Crystal record: Pd3Sb2Sn3 (R-3m)

Pd3Sb2Sn3 was modelled from Ag3In2Sn3 (R-3m; itself made from Ag3In by substitution) by replacing Ag by Pd, then replacing In by Sb.

Method
Structure relaxed by PBEsol in our DFT code. Relaxed separately: the hybrid HSE06 (our DFT code), the machine-learned potential PET-OMAD-S and SOGGA11 (VASP).

Computing times, on virtual CPUs of a shared AMD EPYC server
Method | k-points | One run
PBEsol (our DFT code) | 7×7×7 | 40 s on 1 CPU
SOGGA11 (VASP) | 7×7×7 | not given
HSE06 (our DFT code) | 6×6×6 | 1.7 min on 6 CPUs
PET-OMAD-S | n/a | under 1 s on 1 CPU
PBEsol+DMFT (w2dynamics) | 6×6×6 | not given
One run is the wall time to compute the 8-atom cell from scratch, at fixed geometry with those k-points, plus any analysis of its bands, orbitals and charges, which differs between methods. DMFT's k-points and times are for primitive cells, which can have fewer atoms, and one run covers its bands and all the iterations of its loop.

A machine-learned potential finds that this structure, once disturbed, distorts and gains at least 198 meV per atom. HSE06 tends to make a metal's bands too wide and its moments too large, so a GGA is often nearer to measurement. SOGGA11 is a GGA of the Minnesota family, which keeps the gradient expansion to second order and was otherwise fitted to molecules. The density of states is a broadened average over interpolated bands, and can be 20% or more from the value at the Fermi level itself.

Properties
Property | PBEsol | HSE06 | PET-OMAD-S | SOGGA11
Formation energy (eV/atom) | −0.100 | −0.163 | −0.103 | −0.204
Volume per atom (Å³) | 21.04 | 21.59 | 21.13 | 22.65
Bulk modulus (GPa) | n/a | 80 | 83 | n/a
Density of states at E_F (states/eV per atom) | 0.49 | 0.37 | n/a | 0.53
Highest phonon at Γ (cm⁻¹) | 218 | n/a | 216 | n/a

It has no band gap in PBEsol, and the states at the Fermi level are mainly Sb p, Sn p and Pd d. It has none in HSE06 either. r2SCAN in the program VASP has no result, as it relaxes the crystal to another structure. Dynamical mean-field theory (PBEsol+DMFT in w2dynamics; U = 5.1 eV and J = 0.7 eV on Pd d; a static U of 2 eV on Sb p) describes the paramagnet at 600 K. Such results depend on U and J, and some true Mott insulators stay metals. The paramagnet is a Fermi liquid. It has a mass enhancement of 1.0 and no large unscreened d moment.

Stability
At 0 K, PBEsol finds it unstable, with imaginary vibration at the zone centre (down to 85i cm⁻¹).

Structure
The crystal is trigonal (R-3m). Its primitive cell in extended XYZ format, in Å:
8
Lattice="3.4224 1.9759 4.1484 -3.4224 1.9759 4.1484 0 -3.9518 4.1484" pbc="T T T"
Pd 1.711 -0.988 4.148
Pd 0 1.976 4.148
Pd -1.711 -0.988 4.148
Sb 0 0 0
Sb 0 0 6.223
Sn 1.711 0.988 2.074
Sn -1.711 0.988 2.074
Sn 0 -1.976 2.074